Cubic YFeNi4C8 from first principles

YFeNi4C8 was built from YFeNi4O8 (F-43m; itself made from YNi2O4 by substitution) by replacing O by C.

The geometry is from PBE (GPAW, 850 eV cutoff) under symmetry constraints.

Computing times, on virtual CPUs of a shared server
Method | k-points | One run
PBE (GPAW) | 6×6×6 | 2 min on 6 CPUs
One run is the wall time to compute the 14-atom cell from scratch, at fixed geometry with those k-points, plus any analysis of its bands, orbitals and charges, which differs between methods.

A machine-learned potential finds that this structure, once disturbed, distorts and gains at least 116 meV per atom. The density of states is a broadened average over interpolated bands, and can be 20% or more from the value at the Fermi level itself. The properties listed below are for a state with no moment on Fe or Ni. The formation energy's elemental references include diamond-cubic C.

Formation energy (eV/atom): PBE gives 0.826
Volume per atom (Å³): PBE gives 10.46
Density of states within 0.4 eV of E_F (states/eV per atom): PBE gives 0.44

It has no band gap in PBE.

In PBE it is unstable against its elements.

Cubic, F-43m (No. 216), with a = 8.368 Å
C 16e (0.129, 0.129, 0.871), 16e (0.177, 0.177, 0.323)
Fe 4d (1/4, 1/4, 3/4)
Ni 16e (0.105, 0.105, 0.105)
Y 4b (0, 0, 1/2)